Relaxed structures: FeC6Sn2N6

Sheets with different numbers of (0001) layers were taken from layered FeC6Sn2N6, stacked as in the bulk. Each sheet stands free in vacuum, and its atoms and in-plane lattice relaxed.

FeC6Sn2N6 (P-3), relaxed in r2SCAN+D3(BJ) (our DFT code):
{"group": "P-3", "cell": {"a": 7.184, "c": 5.259}, "sites": [["C", "6g", 0.0805, 0.8356, 0.1982], ["Fe", "1a", 0, 0, 0], ["N", "6g", 0.128, 0.7255, 0.3112], ["Sn", "2d", "1/3", "2/3", 0.5785]]}

FeC6Sn2N6 (P-3), relaxed in rVV10 (our DFT code):
{"group": "P-3", "cell": {"a": 7.165, "c": 5.327}, "sites": [["C", "6g", 0.0701, 0.8244, 0.198], ["Fe", "1a", 0, 0, 0], ["N", "6g", 0.1079, 0.7058, 0.3113], ["Sn", "2d", "1/3", "2/3", 0.5865]]}

FeC6Sn2N6 (P-3), relaxed in HSE06+D3 (VASP):
{"group": "P-3", "cell": {"a": 7.247, "c": 5.472}, "sites": [["C", "6g", 0.0848, 0.8401, 0.1929], ["Fe", "1a", 0, 0, 0], ["N", "6g", 0.1374, 0.7367, 0.3039], ["Sn", "2d", "1/3", "2/3", 0.5566]]}

A sheet of FeC6Sn2N6 (P-3), 1 layer, unstable to distortion according to a learned potential, relaxed in r2SCAN+D3(BJ) (our DFT code):
15
Lattice="7.3262 0 0 -3.6631 6.3447 0 0 0 19.2484" pbc="T T F"
Sn 3.663 2.115 6.634
N 2.17 1.253 7.917
N 5.156 1.253 7.917
N 3.663 3.839 7.917
C 1.326 0.766 8.557
C 6 0.766 8.557
C 3.663 4.813 8.557
Fe 0 0 9.624
C 0 1.532 10.692
C -2.337 5.579 10.692
C 2.337 5.579 10.692
N 0 2.506 11.331
N -1.493 5.092 11.331
N 1.493 5.092 11.331
Sn 0 4.23 12.615

A sheet of FeC6Sn2N6 (P-3), 1 layer, unstable to distortion according to a learned potential, relaxed in rVV10 (our DFT code):
15
Lattice="7.4304 0 0 -3.7152 6.4349 0 0 0 19.2484" pbc="T T F"
Sn 3.715 2.145 6.6
N 2.19 1.265 7.895
N 5.24 1.265 7.895
N 3.715 3.906 7.895
C 1.342 0.775 8.543
C 6.089 0.775 8.543
C 3.715 4.885 8.543
Fe 0 0 9.624
C 0 1.55 10.706
C -2.373 5.66 10.706
C 2.373 5.66 10.706
N 0 2.529 11.353
N -1.525 5.17 11.353
N 1.525 5.17 11.353
Sn 0 4.29 12.649

A sheet of FeC6Sn2N6 (P-3), 1 layer, unstable to distortion according to a learned potential, relaxed in HSE06+D3 (VASP):
15
Lattice="7.3053 0 0 -3.6527 6.3266 0 0 0 19.2484" pbc="T T F"
Sn 3.653 2.109 6.598
N 2.163 1.249 7.886
N 5.142 1.249 7.886
N 3.653 3.829 7.886
C 1.33 0.768 8.542
C 5.975 0.768 8.542
C 3.653 4.791 8.542
Fe 0 0 9.624
C 0 1.536 10.706
C -2.323 5.559 10.706
C 2.323 5.559 10.706
N 0 2.498 11.362
N -1.49 5.078 11.362
N 1.49 5.078 11.362
Sn 0 4.218 12.65

A sheet of FeC6Sn2N6 (P-3), 2 layers, relaxed in r2SCAN+D3(BJ) (our DFT code):
30
Lattice="7.2119 0 0 -3.6059 6.2457 0 0 0 24.575" pbc="T T F"
Sn 3.606 2.082 6.615
N 4.916 0.963 7.901
N 1.982 1.507 7.901
N 3.92 3.776 7.901
C 5.802 0.577 8.555
C 1.205 0.933 8.555
C 3.811 4.736 8.555
Fe 0 0 9.627
C -0.259 1.53 10.676
C 2.41 5.256 10.676
C -2.151 5.705 10.676
N -0.47 2.507 11.28
N 1.67 4.585 11.28
N -1.2 5.399 11.28
Sn 3.606 2.082 11.905
Sn 0 4.164 12.67
N 4.806 0.847 13.295
N 1.936 1.66 13.295
N 4.076 3.739 13.295
C 5.757 0.54 13.899
C 1.196 0.99 13.899
C 3.865 4.715 13.899
Fe 0 0 14.948
C -0.205 1.51 16.02
C 2.401 5.313 16.02
C -2.196 5.669 16.02
N -0.314 2.47 16.674
N 1.624 4.739 16.674
N -1.31 5.283 16.674
Sn 0 4.164 17.96

A sheet of FeC6Sn2N6 (P-3), 2 layers, relaxed in rVV10 (our DFT code):
30
Lattice="7.1749 0 0 -3.5874 6.2136 0 0 0 24.575" pbc="T T F"
Sn 3.587 2.071 6.511
N 4.808 0.804 7.811
N 1.88 1.648 7.811
N 4.074 3.762 7.811
C 5.717 0.485 8.486
C 1.149 1.02 8.486
C 3.897 4.709 8.486
Fe 0 0 9.575
C -0.361 1.525 10.642
C 2.447 5.138 10.642
C -2.086 5.764 10.642
N -0.647 2.484 11.266
N 1.76 4.412 11.266
N -1.113 5.532 11.266
Sn 3.587 2.071 11.864
Sn 0 4.142 12.711
N 4.7 0.682 13.309
N 1.828 1.802 13.309
N 4.234 3.73 13.309
C 5.673 0.45 13.933
C 1.141 1.076 13.933
C 3.949 4.688 13.933
Fe 0 0 15
C -0.309 1.505 16.089
C 2.439 5.193 16.089
C -2.13 5.729 16.089
N -0.487 2.452 16.764
N 1.707 4.566 16.764
N -1.221 5.409 16.764
Sn 0 4.142 18.064
